PbLa3Te4 (Cmmm)

This crystal was modelled from SrLa3Te4 (Cmmm) by replacing Sr by Pb.

We optimised the atoms and lattice with plane-wave r2SCAN in VASP, keeping the symmetry. We then ran the hybrid HSE06 (VASP) on the result. For comparison we relaxed it with PBEsol (VASP) and the machine-learned potential PET-MAD-S 1.6.

Computing times, on virtual CPUs of a shared Intel Xeon server
Method | k-points | One run
r2SCAN (VASP) | 5×5×8 | 2.4 min on 12 CPUs
PBEsol (VASP) | 5×5×8 | 4 min on 2 CPUs
TM (VASP) | 5×5×8 | 2.9 min on 4 CPUs
HSE06 (VASP) | 4×4×8 | 14 min on 16 CPUs
PET-MAD-S 1.6 | n/a | under 1 s on 1 CPU
One run is the wall time to compute the 8-atom cell from scratch, at fixed geometry with those k-points, plus any analysis of its bands, orbitals and charges, which differs between methods. HSE06 (VASP) takes its exact exchange from every second k-point along each axis.

A machine-learned potential finds that this structure, once disturbed, distorts and gains at least 24 meV per atom. HSE06 tends to make a metal's bands too wide and its moments too large, so a GGA is often nearer to measurement. The density of states is a broadened average over interpolated bands, and can be 20% or more from the value at the Fermi level itself.

The crystal is orthorhombic (Cmmm). Its primitive cell in extended XYZ format, in Å:
8
Lattice="4.6279 -6.5174 0 4.6279 6.5174 0 0 0 4.5854" pbc="T T T"
Pb 0 0 0
Te 2.288 0 2.293
Te 6.968 0 2.293
Te 4.628 -3.286 0
Te 4.628 3.286 0
La 4.628 0 0
La 2.314 3.259 2.293
La 2.314 -3.259 2.293

Property | r2SCAN | HSE06 | PBEsol | PET-MAD-S 1.6
Formation energy (eV/atom) | −1.440 | n/a | −1.222 | −1.454
Volume per atom (Å³) | 34.58 | n/a | 32.97 | 34.59
Density of states at E_F (states/eV per atom) | 0.73 | 0.55 | 0.69 | n/a

It has no band gap in r2SCAN. It has none in HSE06 either. r2SCAN in the program GPAW has no result, as it didn't converge within the allowed steps.

At 0 K, PET-MAD-S 1.6 finds it unstable, with imaginary vibration at the zone centre (down to 57i cm⁻¹).